Relaxed structures from a DFT study of interstitial Zn in ZrO2 (P42/nmc)

They can include metastable forms and reference structures, such as a clean host or a free molecule. Learned potentials proposed many of the starting structures, and made any amorphous part.

A periodic cell (O40ZnZr20, charge +2), relaxed in r2SCAN:
61
Lattice="3.6008 7.2017 -5.2272 3.6008 7.2017 5.2272 7.2017 -3.6008 -5.2272" pbc="T T T"
O 9.849 2.669 -8.062
O 8.083 4.505 -7.613
Zr 9.891 4.473 -6.553
Zr 6.3 4.523 -6.541
O 6.237 6.357 -5.62
O 6.282 2.689 -5.477
O 9.893 2.687 -5.469
O 13.52 9.863 -5.465
O 9.89 6.271 -5.444
O 8.106 0.905 -5
O 4.489 4.453 -5.03
O 8.058 4.482 -5
O 11.657 8.116 -5.007
O 8.116 8.079 -4.907
Zn 6.277 8.077 -4.101
Zr 4.564 2.66 -3.956
Zr 8.093 2.695 -3.957
Zr 11.721 6.318 -3.968
Zr 7.928 -0.812 -3.902
Zr 4.353 6.151 -3.931
Zr 8.263 6.194 -3.888
Zr 11.692 9.885 -3.914
Zr 8.222 10.008 -3.933
O 2.716 2.669 -2.971
O 6.283 6.391 -3.03
O 6.296 9.765 -3.029
O 6.332 2.697 -2.851
O 6.227 -0.899 -2.823
O 9.853 2.682 -2.846
O 9.963 6.256 -2.822
O 9.926 9.892 -2.842
O 8.09 0.813 -2.379
O 4.54 0.919 -2.412
O 4.5 4.515 -2.406
O 8.098 4.553 -2.379
O 11.698 8.059 -2.386
O 8.078 11.658 -2.412
O 8.117 8.049 -2.32
O 4.468 8.102 -2.302
Zr 2.7 0.889 -1.579
Zr 6.3 0.868 -1.294
Zr 2.677 4.459 -1.312
Zr 6.288 4.455 -1.334
Zr 9.896 4.496 -1.289
Zr 9.892 8.105 -1.323
Zr 6.297 11.713 -1.327
Zr 6.29 8.083 -1.24
O 2.689 2.62 -0.389
O 6.329 6.245 -0.33
O 6.251 9.919 -0.332
O 6.253 2.7 -0.242
O 9.89 6.304 -0.221
O 8.122 4.449 0.217
O 4.474 4.509 0.199
O 0.824 0.89 0.349
O 4.524 8.084 0.263
O 8.058 8.084 0.25
Zr 8.07 6.245 1.253
Zr 4.421 6.303 1.277
O 6.274 6.294 2.256
O 4.457 8.054 2.83

A periodic cell (O40ZnZr20), relaxed in r2SCAN:
61
Lattice="3.6008 7.2017 -5.2272 3.6008 7.2017 5.2272 7.2017 -3.6008 -5.2272" pbc="T T T"
O 9.773 2.713 -8.034
O 8.093 4.578 -7.579
Zr 9.894 4.447 -6.537
Zr 6.321 4.508 -6.525
O 6.369 6.386 -5.569
O 6.286 2.695 -5.505
O 9.947 2.686 -5.442
O 9.964 6.187 -5.429
O 13.449 9.862 -5.431
O 8.118 0.92 -4.976
O 4.482 4.47 -5
O 8.11 4.452 -4.984
O 8.343 8.012 -4.971
O 11.676 8.05 -4.956
Zr 4.536 2.651 -3.976
Zn 6.187 7.931 -4.001
Zr 11.581 9.871 -3.96
Zr 8.133 -0.882 -3.901
Zr 8.112 2.671 -3.865
Zr 4.243 6.123 -3.893
Zr 8.229 6.152 -3.909
Zr 11.713 6.246 -3.917
Zr 8.009 9.813 -3.936
O 2.729 2.664 -2.971
O 6.257 6.209 -3
O 6.307 10.497 -2.985
O 6.282 2.898 -2.941
O 9.862 9.954 -2.87
O 6.341 -0.892 -2.807
O 9.908 2.786 -2.843
O 9.925 6.298 -2.829
O 4.612 0.984 -2.403
O 4.408 4.551 -2.361
O 11.685 8.075 -2.363
O 8.029 1.081 -2.325
O 8.118 4.558 -2.33
O 4.504 8.107 -2.269
O 8.11 8.156 -2.291
O 8.185 11.943 -2.294
Zr 2.773 0.899 -1.547
Zr 6.25 4.45 -1.353
Zr 2.644 4.507 -1.271
Zr 9.915 4.477 -1.253
Zr 9.905 8.093 -1.303
Zr 6.309 11.717 -1.339
Zr 6.325 0.802 -1.235
Zr 6.308 8.033 -1.212
O 2.713 2.669 -0.401
O 6.366 2.691 -0.299
O 6.336 6.233 -0.313
O 6.308 9.89 -0.346
O 9.929 6.316 -0.223
O 4.522 4.458 0.245
O 8.15 4.481 0.27
O 4.591 8.051 0.314
O 8.097 8.066 0.259
O 0.716 0.812 0.362
Zr 4.502 6.219 1.306
Zr 8.182 6.253 1.292
O 6.366 6.445 2.248
O 4.502 8.154 2.917

A periodic cell (O40ZnZr20, charge +1, atomic moments summing to 0.8 μB), relaxed in r2SCAN:
61
Lattice="3.6008 7.2017 -5.2272 3.6008 7.2017 5.2272 7.2017 -3.6008 -5.2272" pbc="T T T"
O 9.838 2.732 -8.053
O 8.089 4.556 -7.594
Zr 9.9 4.46 -6.551
Zr 6.322 4.502 -6.519
O 6.323 6.363 -5.591
O 6.285 2.688 -5.479
O 9.935 2.682 -5.461
O 9.915 6.235 -5.429
O 13.5 9.869 -5.448
O 8.122 0.907 -4.985
O 8.102 4.442 -4.992
O 4.503 4.468 -5.026
O 11.667 8.083 -4.976
O 8.199 8.048 -4.898
Zn 6.298 8.032 -4.054
Zr 4.546 2.662 -3.962
Zr 8.041 -0.848 -3.875
Zr 8.102 2.654 -3.894
Zr 4.324 6.147 -3.924
Zr 8.251 6.135 -3.906
Zr 11.725 6.29 -3.924
Zr 11.666 9.872 -3.932
Zr 8.146 9.953 -3.888
O 6.292 6.324 -3.008
O 2.726 2.677 -2.925
O 6.303 2.838 -2.891
O 6.296 10.269 -2.925
O 6.282 -0.897 -2.806
O 9.892 2.706 -2.842
O 9.935 6.331 -2.82
O 9.93 9.909 -2.84
O 4.581 0.971 -2.388
O 4.459 4.554 -2.383
O 11.715 8.079 -2.365
O 8.175 11.787 -2.38
O 8.027 0.98 -2.347
O 8.126 4.561 -2.35
O 4.511 8.172 -2.281
O 8.088 8.197 -2.288
Zr 2.731 0.891 -1.569
Zr 6.276 4.446 -1.34
Zr 2.677 4.465 -1.273
Zr 9.909 4.482 -1.25
Zr 9.902 8.099 -1.314
Zr 6.311 11.684 -1.349
Zr 6.302 0.84 -1.237
Zr 6.301 8.065 -1.202
O 2.702 2.626 -0.339
O 6.33 6.244 -0.317
O 6.293 9.908 -0.271
O 6.297 2.696 -0.246
O 9.91 6.304 -0.217
O 4.495 4.49 0.213
O 8.132 4.463 0.246
O 4.55 8.077 0.293
O 8.088 8.073 0.27
O 0.802 0.856 0.351
Zr 8.138 6.244 1.28
Zr 4.465 6.264 1.289
O 6.324 6.405 2.251
O 4.466 8.123 2.868

A periodic cell (O96ZnZr48, charge +2), relaxed in r2SCAN:
145
Lattice="0 -7.2017 10.4544 7.2017 -10.8025 0 7.2017 10.8025 0" pbc="T T T"
O 4.505 -6.319 0.242
O 8.1 -6.263 0.239
O 4.491 -2.732 0.235
O 8.085 0.898 0.237
O 11.719 0.897 0.239
O 4.496 4.537 0.237
O 8.092 4.478 0.241
O 8.094 8.052 0.229
O 8.097 -2.685 0.266
O 11.707 -2.685 0.265
O 0.889 0.901 0.367
O 4.486 0.892 0.354
Zn 2.691 0.889 1.188
Zr 7.954 -7.975 1.312
Zr 4.502 -4.543 1.29
Zr 8.106 -4.459 1.303
Zr 11.7 -4.46 1.3
Zr 0.756 -1.042 1.298
Zr 4.655 -1.027 1.319
Zr 8.145 -0.889 1.292
Zr 11.668 -0.889 1.294
Zr 8.135 2.687 1.289
Zr 11.666 2.691 1.285
Zr 4.64 2.827 1.303
Zr 8.1 6.25 1.292
O 9.905 -8.215 2.213
O 2.695 -0.81 2.212
O 9.904 -4.551 2.348
O 2.699 -4.456 2.321
O 6.303 -4.507 2.342
O 9.902 2.711 2.332
O 6.299 6.292 2.342
O 6.235 -8.073 2.369
O 6.373 -0.934 2.373
O 9.905 -0.919 2.354
O 13.443 -0.926 2.369
O 6.359 2.718 2.365
O 8.104 -6.368 2.869
O 4.485 -6.268 2.855
O 8.121 -2.742 2.877
O 11.69 -2.739 2.876
O 0.894 -2.648 2.854
O 4.506 -2.645 2.858
O 8.116 0.897 2.853
O 11.691 0.897 2.854
O 4.5 4.432 2.866
O 8.114 4.527 2.855
O 8.084 -9.896 2.961
O 4.522 0.872 2.953
Zr 6.289 -9.911 3.926
Zr 2.7 -6.311 3.91
Zr 6.278 -6.304 3.925
Zr 9.903 -6.261 3.928
Zr 2.699 -2.74 3.905
Zr 6.32 -2.7 3.932
Zr 9.905 -2.696 3.923
Zr 13.49 -2.699 3.931
Zr 6.316 0.891 3.926
Zr 9.904 0.895 3.916
Zr 6.321 4.499 3.925
Zr 2.701 0.897 4.029
O 9.905 -8.072 4.939
O 2.7 -4.504 4.918
O 2.702 -0.936 4.939
O 9.903 2.694 4.919
O 6.317 -11.701 4.968
O 6.311 -8.109 4.971
O 6.298 -4.504 4.958
O 9.904 -4.495 4.963
O 13.51 -4.504 4.958
O 6.288 -0.899 4.97
O 9.903 -0.906 4.961
O 6.294 2.692 4.967
O 4.501 -9.912 5.473
O 8.146 -9.904 5.538
O 4.514 -6.309 5.459
O 8.103 -6.289 5.482
O 11.705 -6.289 5.481
O 0.897 -2.711 5.466
O 4.506 -2.71 5.466
O 8.089 -2.698 5.479
O 11.717 -2.698 5.48
O 4.462 0.9 5.534
O 8.102 0.89 5.471
O 8.089 4.493 5.461
Zr 8.104 -11.721 6.532
Zr 4.533 -8.116 6.501
Zr 8.105 -8.088 6.531
Zr 11.702 -8.088 6.532
Zr 0.869 -4.5 6.5
Zr 4.534 -4.498 6.499
Zr 8.106 -4.496 6.527
Zr 11.701 -4.495 6.529
Zr 4.499 -0.917 6.531
Zr 8.106 -0.902 6.527
Zr 11.7 -0.902 6.527
Zr 8.071 2.685 6.501
O 2.702 -8.059 7.485
O 2.702 -4.552 7.482
O 6.301 -11.707 7.577
O 9.902 -11.713 7.566
O 6.316 -8.11 7.582
O 9.903 -8.089 7.57
O 6.316 -4.492 7.573
O 9.903 -4.513 7.568
O 13.49 -4.493 7.575
O 6.302 -0.906 7.577
O 9.903 -0.899 7.564
O 6.289 2.69 7.579
O 8.106 -13.525 8.081
O 4.497 -9.885 8.082
O 8.105 -9.912 8.12
O 0.853 -6.305 8.069
O 4.551 -6.304 8.065
O 8.098 -6.301 8.097
O 11.711 -6.302 8.097
O 4.495 -2.724 8.081
O 8.107 -2.695 8.089
O 11.698 -2.696 8.09
O 4.497 0.889 8.116
O 8.106 0.914 8.078
Zr 2.704 -6.302 8.905
Zr 6.301 -13.489 9.117
Zr 2.7 -9.9 9.13
Zr 6.3 -9.915 9.119
Zr 9.903 -9.911 9.137
Zr 6.327 -6.307 9.138
Zr 9.905 -6.303 9.121
Zr 13.483 -6.304 9.143
Zr 2.699 -2.706 9.133
Zr 6.301 -2.692 9.114
Zr 9.903 -2.698 9.128
Zr 6.302 0.881 9.117
O 2.666 -8.064 10.069
O 2.698 -4.541 10.07
O 6.334 -15.3 10.194
O 6.295 -11.702 10.178
O 9.902 -11.697 10.184
O 6.266 -8.106 10.202
O 9.901 -8.093 10.191
O 13.537 -8.11 10.196
O 6.259 -4.503 10.192
O 9.905 -4.513 10.181
O 6.296 -0.907 10.176
O 9.9 -0.914 10.17

A periodic cell (O96ZnZr48), relaxed in r2SCAN:
145
Lattice="0 -7.2017 10.4544 7.2017 -10.8025 0 7.2017 10.8025 0" pbc="T T T"
O 4.489 -2.716 0.225
O 4.71 0.847 0.245
O 8.11 8.057 0.217
O 4.49 -6.306 0.259
O 8.096 -6.28 0.251
O 8.138 -2.712 0.281
O 11.678 -2.715 0.287
O 0.719 0.842 0.344
O 8.096 0.89 0.273
O 11.723 0.889 0.282
O 4.51 4.493 0.262
O 8.133 4.495 0.259
Zn 2.602 0.784 1.239
Zr 8.123 -8.045 1.345
Zr 4.483 -4.531 1.283
Zr 8.08 -4.511 1.331
Zr 11.694 -4.538 1.331
Zr 0.693 -1.07 1.296
Zr 4.642 -1.011 1.277
Zr 8.12 -0.918 1.293
Zr 11.647 -0.925 1.294
Zr 4.412 2.664 1.314
Zr 8.058 2.69 1.315
Zr 11.699 2.692 1.314
Zr 8.096 6.256 1.289
O 2.671 -0.93 2.216
O 9.898 -7.515 2.316
O 2.689 -4.416 2.313
O 6.252 -4.391 2.329
O 9.888 2.747 2.329
O 6.333 6.41 2.33
O 6.29 -8.042 2.371
O 9.88 -4.428 2.355
O 6.337 -0.859 2.362
O 13.427 -0.861 2.384
O 9.89 -0.848 2.356
O 6.274 2.765 2.365
O 4.479 -6.239 2.853
O 8.013 -6.133 2.921
O 11.681 -2.659 2.901
O 0.864 -2.61 2.875
O 4.5 -2.597 2.864
O 8.092 -2.648 2.894
O 8.092 0.967 2.88
O 11.689 0.974 2.887
O 8.099 4.558 2.859
O 8.099 -9.8 2.978
O 4.507 0.988 2.964
O 4.556 4.731 2.96
Zr 6.279 -9.854 3.937
Zr 2.692 -6.292 3.916
Zr 6.259 -6.273 3.919
Zr 9.891 -6.217 3.938
Zr 2.687 -2.682 3.878
Zr 6.294 -2.665 3.93
Zr 9.886 -2.668 3.916
Zr 13.466 -2.679 3.944
Zr 9.893 0.931 3.912
Zr 6.31 0.956 3.939
Zr 6.314 4.529 3.918
Zr 2.701 0.938 4.018
O 2.704 -4.464 4.894
O 2.701 -0.879 4.932
O 9.901 2.717 4.932
O 6.324 -11.661 4.965
O 6.293 -8.06 4.989
O 9.896 -8.05 4.968
O 6.274 -4.47 4.959
O 13.518 -4.476 4.976
O 9.892 -4.403 5.004
O 6.277 -0.853 4.958
O 9.897 -0.872 4.965
O 6.302 2.745 4.992
O 4.51 -9.88 5.488
O 8.124 -9.865 5.549
O 4.476 -6.281 5.464
O 8.11 -6.256 5.513
O 11.675 -6.26 5.533
O 0.908 -2.674 5.478
O 4.5 -2.667 5.471
O 8.054 -2.661 5.498
O 11.744 -2.664 5.503
O 4.478 0.942 5.542
O 8.093 0.928 5.488
O 8.126 4.524 5.484
Zr 8.1 -11.683 6.531
Zr 4.542 -8.082 6.513
Zr 0.875 -4.467 6.504
Zr 4.538 -4.469 6.487
Zr 8.115 -4.46 6.544
Zr 4.509 -0.878 6.527
Zr 8.108 -0.872 6.53
Zr 11.705 -0.872 6.534
Zr 8.071 2.719 6.525
Zr 8.123 -8.05 6.551
Zr 11.697 -8.053 6.561
Zr 11.703 -4.464 6.551
O 2.709 -8.046 7.509
O 2.71 -4.53 7.474
O 6.304 -11.673 7.571
O 9.907 -11.694 7.56
O 6.323 -8.091 7.588
O 9.907 -8.086 7.593
O 6.314 -4.469 7.569
O 9.906 -4.468 7.592
O 13.501 -4.474 7.582
O 6.305 -0.857 7.565
O 9.905 -0.845 7.562
O 6.291 2.72 7.595
O 4.554 -6.283 8.045
O 8.108 -13.499 8.088
O 4.505 -9.86 8.091
O 8.117 -9.907 8.132
O 0.873 -6.286 8.093
O 8.124 -6.281 8.116
O 11.702 -6.279 8.134
O 4.508 -2.69 8.081
O 8.109 -2.659 8.107
O 11.704 -2.664 8.109
O 4.494 0.9 8.128
O 8.107 0.946 8.091
Zr 2.731 -6.277 8.925
Zr 6.313 -13.518 9.147
Zr 2.707 -9.885 9.127
Zr 6.317 -9.938 9.118
Zr 2.712 -2.667 9.127
Zr 6.295 -2.726 9.147
Zr 6.293 0.85 9.116
Zr 9.907 -9.916 9.172
Zr 6.322 -6.317 9.173
Zr 9.907 -6.291 9.157
Zr 13.5 -6.313 9.193
Zr 9.905 -2.709 9.152
O 2.707 -4.501 10.047
O 2.711 -8.012 10.102
O 6.286 -15.293 10.191
O 6.292 -11.708 10.181
O 9.915 -11.715 10.189
O 6.349 -8.165 10.2
O 13.472 -8.17 10.202
O 9.911 -8.097 10.203
O 6.364 -4.493 10.175
O 9.918 -4.51 10.185
O 6.303 -0.92 10.179
O 9.916 -0.89 10.153

A periodic cell (O96ZnZr48, charge +1, atomic moments summing to 0.8 μB), relaxed in r2SCAN:
145
Lattice="0 -7.2017 10.4544 7.2017 -10.8025 0 7.2017 10.8025 0" pbc="T T T"
O 4.491 -2.754 0.226
O 8.107 8.05 0.228
O 4.495 -6.328 0.255
O 8.111 -6.28 0.255
O 8.103 -2.701 0.281
O 11.7 -2.701 0.282
O 0.844 0.864 0.343
O 4.557 0.862 0.342
O 8.075 0.885 0.263
O 11.723 0.886 0.263
O 4.488 4.523 0.257
O 8.103 4.474 0.256
Zn 2.699 0.867 1.205
Zr 4.49 -4.558 1.294
Zr 8.089 -4.495 1.327
Zr 11.709 -4.496 1.328
Zr 0.751 -1.054 1.289
Zr 4.644 -1.055 1.285
Zr 8.13 -0.911 1.309
Zr 11.667 -0.909 1.308
Zr 8.108 2.678 1.308
Zr 11.688 2.679 1.308
Zr 8.105 6.244 1.294
Zr 8.049 -8.018 1.351
Zr 4.546 2.781 1.353
O 2.698 -0.826 2.218
O 9.897 -7.723 2.346
O 2.697 -4.434 2.326
O 6.265 -4.425 2.341
O 9.899 2.723 2.337
O 6.332 6.377 2.343
O 6.259 -8.057 2.377
O 9.899 -4.486 2.356
O 6.336 -0.876 2.374
O 9.899 -0.881 2.361
O 13.461 -0.875 2.375
O 6.338 2.745 2.38
O 4.48 -6.252 2.862
O 8.032 -6.209 2.901
O 8.104 -2.686 2.892
O 11.693 -2.686 2.893
O 0.898 -2.606 2.867
O 4.495 -2.606 2.866
O 8.104 0.924 2.874
O 11.693 0.926 2.874
O 4.564 4.594 2.903
O 8.116 4.55 2.862
O 8.109 -9.785 2.966
O 4.487 1.019 2.968
Zr 6.292 -9.878 3.934
Zr 2.697 -6.306 3.929
Zr 6.265 -6.285 3.933
Zr 9.899 -6.267 3.921
Zr 2.697 -2.714 3.908
Zr 6.306 -2.682 3.937
Zr 9.899 -2.693 3.928
Zr 13.49 -2.683 3.937
Zr 6.304 0.925 3.934
Zr 9.899 0.902 3.921
Zr 6.333 4.517 3.933
Zr 2.697 0.926 4.039
O 2.696 -4.483 4.921
O 2.697 -0.901 4.942
O 9.898 2.696 4.928
O 6.322 -11.679 4.968
O 6.291 -8.082 4.987
O 9.897 -8.062 4.999
O 6.273 -4.486 4.97
O 13.523 -4.487 4.971
O 9.896 -4.448 4.989
O 6.273 -0.876 4.967
O 9.899 -0.898 4.971
O 6.304 2.72 4.989
O 4.506 -9.9 5.481
O 8.12 -9.884 5.547
O 4.479 -6.296 5.479
O 8.1 -6.277 5.506
O 11.694 -6.277 5.509
O 0.901 -2.691 5.481
O 4.494 -2.691 5.48
O 8.059 -2.685 5.494
O 11.737 -2.686 5.494
O 4.474 0.919 5.548
O 8.09 0.902 5.481
O 8.116 4.506 5.479
Zr 8.101 -11.7 6.54
Zr 4.536 -8.106 6.513
Zr 0.865 -4.483 6.51
Zr 4.53 -4.483 6.511
Zr 8.107 -4.483 6.539
Zr 11.693 -4.484 6.54
Zr 4.498 -0.898 6.54
Zr 8.1 -0.891 6.533
Zr 11.699 -0.891 6.532
Zr 8.06 2.696 6.514
Zr 8.111 -8.07 6.555
Zr 11.689 -8.07 6.556
O 2.698 -8.059 7.498
O 2.698 -4.559 7.501
O 6.301 -11.699 7.579
O 9.9 -11.721 7.574
O 6.315 -8.116 7.592
O 9.899 -8.09 7.608
O 6.31 -4.492 7.583
O 9.899 -4.505 7.587
O 13.488 -4.492 7.583
O 6.297 -0.895 7.579
O 9.899 -0.885 7.568
O 6.282 2.688 7.594
O 8.105 -13.53 8.095
O 4.495 -9.885 8.086
O 8.111 -9.922 8.132
O 0.85 -6.31 8.075
O 4.545 -6.309 8.077
O 8.095 -6.301 8.121
O 11.703 -6.301 8.123
O 4.493 -2.727 8.095
O 8.102 -2.69 8.106
O 11.696 -2.69 8.106
O 4.488 0.882 8.133
O 8.101 0.919 8.087
Zr 2.697 -6.309 8.909
Zr 6.305 -13.521 9.138
Zr 2.697 -9.909 9.127
Zr 6.305 -9.942 9.122
Zr 9.899 -6.312 9.147
Zr 6.292 -2.719 9.139
Zr 9.899 -2.717 9.143
Zr 6.292 0.861 9.125
Zr 9.899 -9.919 9.169
Zr 6.312 -6.315 9.174
Zr 13.487 -6.315 9.173
Zr 2.699 -2.703 9.157
O 2.699 -8.061 10.087
O 2.7 -4.555 10.103
O 6.319 -15.309 10.203
O 6.3 -11.725 10.183
O 9.902 -11.708 10.193
O 6.284 -8.144 10.205
O 9.901 -8.102 10.217
O 13.517 -8.141 10.206
O 6.281 -4.507 10.204
O 9.899 -4.524 10.191
O 6.3 -0.922 10.184
O 9.899 -0.918 10.168

A periodic cell (O40ZnZr20, charge +2), relaxed in HSE06:
61
Lattice="3.6008 7.2017 -5.2272 3.6008 7.2017 5.2272 7.2017 -3.6008 -5.2272" pbc="T T T"
O 9.85 2.669 -8.079
O 8.082 4.506 -7.598
Zr 9.894 4.474 -6.553
Zr 6.3 4.523 -6.539
O 6.239 6.358 -5.641
O 6.281 2.688 -5.49
O 9.893 2.688 -5.483
O 9.887 6.273 -5.452
O 13.525 9.863 -5.477
O 8.105 0.904 -4.987
O 4.489 4.453 -5.018
O 8.062 4.482 -4.987
O 11.658 8.118 -4.995
O 8.109 8.078 -4.884
Zn 6.278 8.079 -4.1
Zr 4.566 2.66 -3.954
Zr 8.094 2.695 -3.959
Zr 11.719 6.321 -3.969
Zr 7.927 -0.812 -3.901
Zr 4.352 6.152 -3.934
Zr 8.261 6.192 -3.888
Zr 11.691 9.885 -3.913
Zr 8.223 10.01 -3.936
O 2.714 2.663 -2.988
O 6.281 6.397 -3.049
O 6.298 9.761 -3.049
O 6.335 2.703 -2.865
O 9.85 2.674 -2.86
O 9.925 9.893 -2.858
O 6.229 -0.898 -2.837
O 9.959 6.258 -2.836
O 8.087 0.807 -2.368
O 4.542 0.921 -2.392
O 4.498 4.518 -2.4
O 8.1 4.559 -2.367
O 11.7 8.06 -2.37
O 8.081 11.651 -2.403
O 8.112 8.048 -2.3
O 4.472 8.103 -2.285
Zr 2.7 0.887 -1.591
Zr 6.301 0.867 -1.291
Zr 2.678 4.457 -1.31
Zr 6.287 4.457 -1.337
Zr 9.893 4.497 -1.285
Zr 9.89 8.102 -1.325
Zr 6.297 11.711 -1.331
Zr 6.29 8.082 -1.232
O 2.692 2.615 -0.412
O 6.25 2.701 -0.255
O 6.328 6.245 -0.342
O 6.248 9.919 -0.345
O 9.893 6.302 -0.228
O 8.122 4.449 0.232
O 4.475 4.509 0.211
O 4.53 8.084 0.281
O 8.052 8.085 0.27
O 0.834 0.891 0.368
Zr 8.071 6.245 1.254
Zr 4.419 6.304 1.279
O 6.274 6.301 2.241
O 4.451 8.048 2.848

A periodic cell (O40ZnZr20, charge +1, net moment 1 μB), relaxed in HSE06:
61
Lattice="3.6008 7.2017 -5.2272 3.6008 7.2017 5.2272 7.2017 -3.6008 -5.2272" pbc="T T T"
O 9.841 2.731 -8.07
O 8.09 4.557 -7.579
Zr 9.908 4.461 -6.552
Zr 6.324 4.501 -6.519
O 6.321 6.366 -5.619
O 6.285 2.684 -5.488
O 9.936 2.682 -5.478
O 13.503 9.868 -5.459
O 9.916 6.23 -5.437
O 8.12 0.905 -4.97
O 8.108 4.442 -4.979
O 4.498 4.464 -5.01
O 11.664 8.085 -4.958
O 8.193 8.037 -4.879
Zn 6.298 8.019 -4.065
Zr 4.55 2.663 -3.958
Zr 8.051 -0.849 -3.871
Zr 8.1 2.654 -3.895
Zr 4.322 6.141 -3.929
Zr 8.258 6.132 -3.91
Zr 11.723 6.292 -3.928
Zr 8.133 9.948 -3.883
Zr 11.663 9.873 -3.928
O 6.293 6.331 -3.035
O 2.724 2.665 -2.943
O 9.888 2.708 -2.857
O 6.303 2.842 -2.9
O 9.927 9.91 -2.851
O 6.294 10.311 -2.926
O 6.289 -0.894 -2.818
O 9.934 6.33 -2.832
O 4.581 0.972 -2.372
O 4.457 4.558 -2.375
O 8.183 11.799 -2.365
O 8.019 0.99 -2.33
O 8.127 4.566 -2.34
O 11.717 8.078 -2.344
O 4.524 8.177 -2.269
O 8.081 8.196 -2.272
Zr 2.726 0.884 -1.584
Zr 6.31 11.686 -1.356
Zr 6.277 4.444 -1.341
Zr 2.679 4.462 -1.269
Zr 9.901 8.098 -1.312
Zr 6.3 0.844 -1.231
Zr 9.91 4.482 -1.246
Zr 6.303 8.065 -1.189
O 2.7 2.615 -0.356
O 6.294 2.697 -0.256
O 6.328 6.241 -0.337
O 6.287 9.906 -0.288
O 9.908 6.302 -0.227
O 4.495 4.486 0.227
O 8.131 4.461 0.26
O 4.554 8.074 0.307
O 8.086 8.073 0.287
O 0.81 0.848 0.367
Zr 8.146 6.244 1.282
Zr 4.462 6.259 1.29
O 6.328 6.418 2.227
O 4.463 8.119 2.877

A periodic cell (O40ZnZr20), relaxed in HSE06:
61
Lattice="3.6008 7.2017 -5.2272 3.6008 7.2017 5.2272 7.2017 -3.6008 -5.2272" pbc="T T T"
O 9.766 2.71 -8.043
O 8.09 4.585 -7.564
Zr 9.892 4.449 -6.537
Zr 6.32 4.509 -6.521
O 6.376 6.395 -5.6
O 6.275 2.692 -5.514
O 9.948 2.687 -5.452
O 9.96 6.179 -5.427
O 13.454 9.859 -5.438
O 8.117 0.919 -4.962
O 8.108 4.445 -4.967
O 4.476 4.47 -4.992
O 8.334 8.003 -4.945
O 11.663 8.047 -4.94
Zr 4.543 2.653 -3.981
Zn 6.193 7.914 -4.02
Zr 11.576 9.868 -3.959
Zr 8.147 -0.886 -3.897
Zr 8.111 2.663 -3.859
Zr 4.234 6.121 -3.892
Zr 8.244 6.138 -3.904
Zr 11.713 6.243 -3.919
Zr 8 9.818 -3.935
O 2.731 2.652 -2.991
O 6.282 2.916 -2.954
O 6.26 6.218 -3.028
O 6.308 10.546 -3.005
O 9.862 9.95 -2.88
O 6.346 -0.892 -2.811
O 9.906 2.787 -2.85
O 9.931 6.294 -2.835
O 4.622 0.99 -2.396
O 4.405 4.564 -2.355
O 8.018 1.093 -2.304
O 8.12 4.567 -2.316
O 4.5 8.106 -2.251
O 11.684 8.07 -2.342
O 8.106 8.155 -2.28
O 8.194 11.962 -2.286
Zr 2.775 0.896 -1.573
Zr 6.249 4.446 -1.358
Zr 2.644 4.511 -1.267
Zr 9.902 8.092 -1.3
Zr 6.31 11.718 -1.348
Zr 6.321 0.798 -1.215
Zr 9.918 4.475 -1.244
Zr 6.306 8.025 -1.206
O 2.715 2.666 -0.415
O 6.306 9.888 -0.368
O 6.37 2.69 -0.31
O 6.335 6.223 -0.332
O 9.92 6.311 -0.231
O 4.521 4.46 0.25
O 8.155 4.476 0.288
O 4.603 8.048 0.328
O 8.095 8.065 0.268
O 0.711 0.805 0.377
Zr 4.501 6.216 1.305
Zr 8.195 6.25 1.294
O 6.372 6.458 2.225
O 4.501 8.154 2.924

A periodic cell (O40ZnZr20, charge +1, net moment 1 μB), relaxed in HSE06:
61
Lattice="3.6008 7.2017 -5.2272 3.6008 7.2017 5.2272 7.2017 -3.6008 -5.2272" pbc="T T T"
O 9.883 2.693 -8.077
O 8.059 4.432 -7.565
Zr 6.26 4.516 -6.56
Zr 9.868 4.454 -6.545
O 6.042 6.296 -5.672
O 6.3 2.694 -5.452
O 9.876 2.674 -5.452
O 13.519 9.877 -5.467
O 9.945 6.233 -5.412
O 8.108 0.857 -4.952
O 4.4 4.406 -5.012
O 8.063 4.515 -4.953
O 11.66 8.124 -4.96
O 8.244 8.028 -4.874
Zn 6.288 8.086 -4.366
Zr 8.088 2.686 -3.992
Zr 4.384 6.151 -3.972
Zr 11.75 6.282 -4.019
Zr 8.194 10.017 -3.97
Zr 4.609 2.654 -3.918
Zr 11.691 9.885 -3.85
Zr 7.863 -0.854 -3.807
Zr 8.317 6.224 -3.804
O 6.289 6.515 -3.116
O 6.289 9.654 -3.115
O 2.721 2.776 -3.005
O 9.896 9.875 -2.851
O 6.154 -0.939 -2.784
O 9.801 2.62 -2.839
O 6.375 2.745 -2.839
O 10.027 6.306 -2.782
O 4.591 0.95 -2.429
O 4.557 4.576 -2.401
O 8.021 11.593 -2.401
O 8.057 0.738 -2.324
O 8.122 4.625 -2.326
O 8.154 8.016 -2.29
O 11.722 8.139 -2.336
O 4.425 8.151 -2.29
Zr 2.687 0.883 -1.706
Zr 6.315 4.438 -1.292
Zr 2.72 4.453 -1.333
Zr 6.289 8.085 -1.338
Zr 9.914 8.115 -1.315
Zr 6.263 11.73 -1.292
Zr 6.282 0.836 -1.227
Zr 9.9 4.531 -1.227
O 2.921 2.671 -0.445
O 6.429 6.271 -0.408
O 6.145 9.897 -0.409
O 6.258 2.692 -0.239
O 9.835 6.334 -0.185
O 4.57 4.559 0.216
O 8.116 4.444 0.265
O 4.538 8.031 0.26
O 8.039 8.137 0.261
O 0.73 0.939 0.357
Zr 8.03 6.285 1.209
Zr 4.367 6.313 1.311
O 6.256 6.189 2.223
O 4.386 8.015 2.798
